Relaxed structures: CrCo

Hydrostatic pressure was applied to CrCo. The atoms and the lattice relaxed at each pressure.

CrCo (Pnma), relaxed in SOGGA11 (VASP):
{"group": "Pnma", "cell": {"a": 4.415, "b": 4.063, "c": 5.096}, "sites": [["Co", "4c", 0.0821, 0.25, 0.3762], ["Cr", "4c", 0.0947, 0.25, 0.8791]]}

CrCo (Pnma), at 5 GPa, relaxed in r2SCAN (VASP):
{"group": "Pnma", "cell": {"a": 4.27, "b": 3.935, "c": 4.935}, "sites": [["Co", "4c", 0.0806, 0.25, 0.3759], ["Cr", "4c", 0.0948, 0.25, 0.879]]}

CrCo (Pnma), at 5 GPa, relaxed in PBEsol (GPAW):
{"group": "Pnma", "cell": {"a": 4.271, "b": 3.934, "c": 4.934}, "sites": [["Co", "4c", 0.0817, 0.25, 0.3756], ["Cr", "4c", 0.093, 0.25, 0.8778]]}

CrCo (Pnma), at 5 GPa, relaxed in SOGGA11 (VASP):
{"group": "Pnma", "cell": {"a": 4.381, "b": 4.034, "c": 5.057}, "sites": [["Co", "4c", 0.082, 0.25, 0.3761], ["Cr", "4c", 0.0945, 0.25, 0.8788]]}

CrCo (Pnma), at 10 GPa, relaxed in r2SCAN (VASP):
{"group": "Pnma", "cell": {"a": 4.246, "b": 3.915, "c": 4.91}, "sites": [["Co", "4c", 0.0806, 0.25, 0.3759], ["Cr", "4c", 0.0945, 0.25, 0.8788]]}

CrCo (Pnma), at 10 GPa, relaxed in PBEsol (GPAW):
{"group": "Pnma", "cell": {"a": 4.248, "b": 3.915, "c": 4.908}, "sites": [["Co", "4c", 0.0817, 0.25, 0.3755], ["Cr", "4c", 0.0928, 0.25, 0.8778]]}

CrCo (Pnma), at 10 GPa, relaxed in SOGGA11 (VASP):
{"group": "Pnma", "cell": {"a": 4.352, "b": 4.008, "c": 5.023}, "sites": [["Co", "4c", 0.082, 0.25, 0.376], ["Cr", "4c", 0.0942, 0.25, 0.8786]]}

CrCo (Pnma), at 20 GPa, relaxed in r2SCAN (VASP):
{"group": "Pnma", "cell": {"a": 4.204, "b": 3.879, "c": 4.864}, "sites": [["Co", "4c", 0.0805, 0.25, 0.3758], ["Cr", "4c", 0.0939, 0.25, 0.8785]]}

CrCo (Pnma), at 20 GPa, relaxed in PBEsol (GPAW):
{"group": "Pnma", "cell": {"a": 4.206, "b": 3.879, "c": 4.862}, "sites": [["Co", "4c", 0.0815, 0.25, 0.3755], ["Cr", "4c", 0.0923, 0.25, 0.8776]]}

CrCo (Pnma), at 20 GPa, relaxed in SOGGA11 (VASP):
{"group": "Pnma", "cell": {"a": 4.3, "b": 3.961, "c": 4.963}, "sites": [["Co", "4c", 0.0819, 0.25, 0.3759], ["Cr", "4c", 0.0938, 0.25, 0.8783]]}
